Relaxed structures: TiVSi4

In TiVSi4, one V atom in 4 was replaced by Cr or Mo. All runs used one cell of 24 atoms, in which the atoms and the lattice relaxed.

TiVSi4 (P21/m), relaxed in PBE (VASP):
{"group": "P2_1/m", "cell": {"a": 6.844, "b": 3.566, "c": 6.973, "beta": 104.75}, "sites": [["Si", "2e", 0.1215, 0.25, 0.5349], ["Si", "2e", 0.1217, 0.25, 0.0263], ["Si", "2e", 0.4962, 0.25, 0.8754], ["Si", "2e", 0.4991, 0.75, 0.6264], ["Ti", "2e", 0.2054, 0.75, 0.301], ["V", "2e", 0.2131, 0.75, 0.805]]}

Cr substituting for V in TiVSi4 (P21/m), 1 in 4, spin-polarized, relaxed in PBE (VASP):
24
Lattice="0.0002 -7.1599 0 6.8227 -3.5801 -0.0109 -1.7529 3.58 6.7256" pbc="T T T"
Si 0.806 -4.462 0.15
Si 0.806 -0.91 0.15
Si 3.206 -6.266 0.823
Si 3.214 -2.687 0.832
V 5.018 -8.052 1.294
V 5.018 -4.481 1.294
Ti 0.862 -6.266 2.001
Ti 0.855 -2.686 2.029
Si 2.749 -4.477 2.499
Si 2.749 -0.896 2.499
Si 5.193 -6.267 3.128
Si 5.181 -2.686 3.12
Si -0.099 -4.495 3.627
Si -0.099 -0.878 3.627
Si 2.3 -6.267 4.203
Si 2.294 -2.687 4.202
Ti 4.185 -4.474 4.689
Ti 4.185 -0.9 4.689
V 0.021 -2.686 5.402
Cr 0.091 0.893 5.435
Si 1.824 -4.477 5.873
Si 1.824 -0.896 5.873
Si 4.296 -6.267 6.534
Si 4.293 -2.687 6.529

Mo substituting for V in TiVSi4 (P21/m), 1 in 4, relaxed in PBE (VASP):
24
Lattice="0 -7.156 0 6.8793 -3.578 -0.006 -1.7625 3.578 6.7535" pbc="T T T"
Si 0.756 -4.495 0.191
Si 0.756 -0.872 0.191
Si 3.204 -6.262 0.83
Si 3.339 -2.684 0.876
V 5.066 -7.95 1.31
V 5.066 -4.573 1.31
Ti 0.868 -6.262 2.043
Ti 0.906 -2.684 2.021
Si 2.788 -4.479 2.521
Si 2.788 -0.888 2.521
Si 5.193 -2.684 3.066
Si 5.225 -6.262 3.168
Si -0.127 -4.467 3.586
Si -0.127 -0.9 3.586
Si 2.382 -6.262 4.225
Si 2.318 -2.684 4.217
Ti 4.234 -4.459 4.712
Ti 4.234 -0.908 4.712
V 0.033 -2.684 5.434
Mo 0.104 0.895 5.462
Si 1.901 -4.44 5.918
Si 1.901 -0.927 5.918
Si 4.264 -6.262 6.596
Si 4.331 -2.684 6.554
